Relaxed structures: YScN2

Biaxial strain was applied to YScN2 in the (001) plane. Positive strain is tensile. Indices refer to the conventional cell of the ordered crystal (Pmmn). On the cubic axes of the simpler crystal in which Sc and Y aren't told apart, (001) is of the type {110}. The atoms and the rest of the lattice relaxed, so that the only stress is the imposed one.

YScN2 (Pmmn), relaxed in N12 (VASP):
{"group": "Pmmn", "origin": 2, "cell": {"a": 3.276, "b": 4.676, "c": 6.578}, "sites": [["N", "2b", 0.25, 0.75, 0.3616], ["N", "2b", 0.25, 0.75, 0.8881], ["Sc", "2a", 0.25, 0.25, 0.8805], ["Y", "2a", 0.25, 0.25, 0.3685]]}

YScN2 (Pmmn), -0.75% biaxial strain in the (001) plane, relaxed in r2SCAN (VASP):
{"group": "Pmmn", "origin": 2, "cell": {"a": 3.293, "b": 4.7, "c": 6.687}, "sites": [["N", "2b", 0.25, 0.75, 0.3623], ["N", "2b", 0.25, 0.75, 0.8878], ["Sc", "2a", 0.25, 0.25, 0.8805], ["Y", "2a", 0.25, 0.25, 0.3685]]}

YScN2 (Pmmn), -0.75% biaxial strain in the (001) plane, relaxed in PBEsol (Quantum ESPRESSO):
{"group": "Pmmn", "origin": 2, "cell": {"a": 3.264, "b": 4.658, "c": 6.629}, "sites": [["N", "2b", 0.25, 0.75, 0.3616], ["N", "2b", 0.25, 0.75, 0.8881], ["Sc", "2a", 0.25, 0.25, 0.8805], ["Y", "2a", 0.25, 0.25, 0.3684]]}

YScN2 (Pmmn), -0.75% biaxial strain in the (001) plane, relaxed in N12 (VASP):
{"group": "Pmmn", "origin": 2, "cell": {"a": 3.252, "b": 4.641, "c": 6.604}, "sites": [["N", "2b", 0.25, 0.75, 0.3616], ["N", "2b", 0.25, 0.75, 0.8884], ["Sc", "2a", 0.25, 0.25, 0.8808], ["Y", "2a", 0.25, 0.25, 0.3683]]}

YScN2 (Pmmn), +0.75% biaxial strain in the (001) plane, relaxed in r2SCAN (VASP):
{"group": "Pmmn", "origin": 2, "cell": {"a": 3.343, "b": 4.771, "c": 6.64}, "sites": [["N", "2b", 0.25, 0.75, 0.3629], ["N", "2b", 0.25, 0.75, 0.8876], ["Sc", "2a", 0.25, 0.25, 0.8801], ["Y", "2a", 0.25, 0.25, 0.3689]]}

YScN2 (Pmmn), +0.75% biaxial strain in the (001) plane, relaxed in PBEsol (Quantum ESPRESSO):
{"group": "Pmmn", "origin": 2, "cell": {"a": 3.313, "b": 4.728, "c": 6.579}, "sites": [["N", "2b", 0.25, 0.75, 0.3615], ["N", "2b", 0.25, 0.75, 0.8873], ["Sc", "2a", 0.25, 0.25, 0.8797], ["Y", "2a", 0.25, 0.25, 0.3685]]}

YScN2 (Pmmn), +0.75% biaxial strain in the (001) plane, relaxed in N12 (VASP):
{"group": "Pmmn", "origin": 2, "cell": {"a": 3.301, "b": 4.711, "c": 6.554}, "sites": [["N", "2b", 0.25, 0.75, 0.362], ["N", "2b", 0.25, 0.75, 0.8881], ["Sc", "2a", 0.25, 0.25, 0.8803], ["Y", "2a", 0.25, 0.25, 0.3687]]}

YScN2 (Pmmn), +1.5% biaxial strain in the (001) plane, relaxed in r2SCAN (VASP):
{"group": "Pmmn", "origin": 2, "cell": {"a": 3.368, "b": 4.806, "c": 6.618}, "sites": [["N", "2b", 0.25, 0.75, 0.3632], ["N", "2b", 0.25, 0.75, 0.8875], ["Sc", "2a", 0.25, 0.25, 0.8799], ["Y", "2a", 0.25, 0.25, 0.3691]]}

YScN2 (Pmmn), +1.5% biaxial strain in the (001) plane, relaxed in PBEsol (Quantum ESPRESSO):
{"group": "Pmmn", "origin": 2, "cell": {"a": 3.338, "b": 4.764, "c": 6.557}, "sites": [["N", "2b", 0.25, 0.75, 0.3617], ["N", "2b", 0.25, 0.75, 0.8872], ["Sc", "2a", 0.25, 0.25, 0.8795], ["Y", "2a", 0.25, 0.25, 0.3686]]}

YScN2 (Pmmn), +1.5% biaxial strain in the (001) plane, relaxed in N12 (VASP):
{"group": "Pmmn", "origin": 2, "cell": {"a": 3.325, "b": 4.746, "c": 6.531}, "sites": [["N", "2b", 0.25, 0.75, 0.3627], ["N", "2b", 0.25, 0.75, 0.8881], ["Sc", "2a", 0.25, 0.25, 0.8804], ["Y", "2a", 0.25, 0.25, 0.3693]]}

YScN2 (Pmmn), +1.5% biaxial strain in the (001) plane, other dimensions held, relaxed in r2SCAN (VASP):
{"group": "Pmmn", "origin": 2, "cell": {"a": 3.368, "b": 4.806, "c": 6.663}, "sites": [["N", "2b", 0.25, 0.75, 0.3632], ["N", "2b", 0.25, 0.75, 0.8876], ["Sc", "2a", 0.25, 0.25, 0.8801], ["Y", "2a", 0.25, 0.25, 0.3689]]}

YScN2 (Pmmn), +1.5% biaxial strain in the (001) plane, other dimensions held, relaxed in PBEsol (Quantum ESPRESSO):
{"group": "Pmmn", "origin": 2, "cell": {"a": 3.338, "b": 4.764, "c": 6.603}, "sites": [["N", "2b", 0.25, 0.75, 0.3616], ["N", "2b", 0.25, 0.75, 0.8871], ["Sc", "2a", 0.25, 0.25, 0.8796], ["Y", "2a", 0.25, 0.25, 0.3684]]}

YScN2 (Pmmn), +1.5% biaxial strain in the (001) plane, other dimensions held, relaxed in N12 (VASP):
{"group": "Pmmn", "origin": 2, "cell": {"a": 3.325, "b": 4.746, "c": 6.578}, "sites": [["N", "2b", 0.25, 0.75, 0.3632], ["N", "2b", 0.25, 0.75, 0.8889], ["Sc", "2a", 0.25, 0.25, 0.8807], ["Y", "2a", 0.25, 0.25, 0.3691]]}
